Relaxed structures: Ta2Nb2V2C5N

Biaxial strain was applied to Ta2Nb2V2C5N in the (001) plane. Positive strain is tensile. Indices refer to the conventional cell of the ordered crystal (Pm). On the hexagonal axes of the simpler crystal in which N and C aren't told apart, (001) is of the type {10-10}. The atoms and the rest of the lattice relaxed, so that the only stress is the imposed one.

Ta2Nb2V2C5N (Pm), -2% biaxial strain in the (001) plane, relaxed in PBEsol (VASP):
{"group": "Pm", "cell": {"a": 4.934, "b": 5.713, "c": 5.118, "beta": 116.68}, "sites": [["C", "1a", 0.0227, 0, 0.4117], ["C", "1a", 0.4037, 0, 0.9944], ["C", "1b", 0.0272, 0.5, 0.4288], ["C", "1b", 0.4275, 0.5, 0.9934], ["C", "1b", 0.5763, 0.5, 0.591], ["N", "1a", 0.5888, 0, 0.6015], ["Nb", "2c", 0.6671, 0.2497, 0.3338], ["Ta", "1a", 0.9781, 0, 0.9824], ["Ta", "1b", 0.9778, 0.5, 0.9853], ["V", "2c", 0.3318, 0.247, 0.6719]]}

Ta2Nb2V2C5N (Pm), -1% biaxial strain in the (001) plane, relaxed in PBEsol (VASP):
{"group": "Pm", "cell": {"a": 4.985, "b": 5.772, "c": 5.086, "beta": 117.5}, "sites": [["C", "1a", 0.019, 0, 0.414], ["C", "1a", 0.4027, 0, 0.9914], ["C", "1b", 0.0236, 0.5, 0.4329], ["C", "1b", 0.4289, 0.5, 0.9913], ["C", "1b", 0.5743, 0.5, 0.5897], ["N", "1a", 0.589, 0, 0.6014], ["Nb", "2c", 0.6666, 0.2497, 0.3334], ["Ta", "1a", 0.9831, 0, 0.9856], ["Ta", "1b", 0.9821, 0.5, 0.987], ["V", "2c", 0.3321, 0.2469, 0.6699]]}

Ta2Nb2V2C5N (Pm), +1% biaxial strain in the (001) plane, relaxed in PBEsol (VASP):
{"group": "Pm", "cell": {"a": 5.011, "b": 5.888, "c": 5.086, "beta": 118.82}, "sites": [["C", "1a", 0.418, 0, 0.015], ["C", "1a", 0.9865, 0, 0.4018], ["C", "1b", 0.4464, 0.5, 0.0178], ["C", "1b", 0.5889, 0.5, 0.5707], ["C", "1b", 0.9895, 0.5, 0.4191], ["N", "1a", 0.5992, 0, 0.5893], ["Nb", "2c", 0.3322, 0.2494, 0.6669], ["Ta", "1a", 0.9891, 0, 0.9904], ["Ta", "1b", 0.9866, 0.5, 0.996], ["V", "2c", 0.6657, 0.2472, 0.3331]]}

Ta2Nb2V2C5N (Pm), +2% biaxial strain in the (001) plane, relaxed in PBEsol (VASP):
{"group": "Pm", "cell": {"a": 4.987, "b": 5.947, "c": 5.093, "beta": 118.74}, "sites": [["C", "1a", 0.4159, 0, 0.4009], ["C", "1a", 0.5941, 0, 0.0133], ["C", "1b", 0.4278, 0.5, 0.416], ["C", "1b", 0.5666, 0.5, 0.0149], ["C", "1b", 0.98, 0.5, 0.5669], ["N", "1a", 0.9907, 0, 0.5898], ["Nb", "2c", 0.3348, 0.249, 0.6674], ["Ta", "1a", 0.0033, 0, 0.9941], ["Ta", "1b", 0.0139, 0.5, 0.0032], ["V", "2c", 0.6691, 0.2478, 0.3331]]}

Ta2Nb2V2C5N (Pm), +2% biaxial strain in the (001) plane, other dimensions held, relaxed in PBEsol (VASP):
{"group": "Pm", "cell": {"a": 5.066, "b": 5.947, "c": 5.136, "beta": 118.56}, "sites": [["C", "1a", 0.4149, 0, 0.015], ["C", "1a", 0.9884, 0, 0.4], ["C", "1b", 0.4395, 0.5, 0.0176], ["C", "1b", 0.5914, 0.5, 0.5737], ["C", "1b", 0.9916, 0.5, 0.4176], ["N", "1a", 0.6017, 0, 0.5923], ["Nb", "2c", 0.3328, 0.2493, 0.6674], ["Ta", "1a", 0.9878, 0, 0.9894], ["Ta", "1b", 0.9853, 0.5, 0.994], ["V", "2c", 0.6669, 0.248, 0.3328]]}
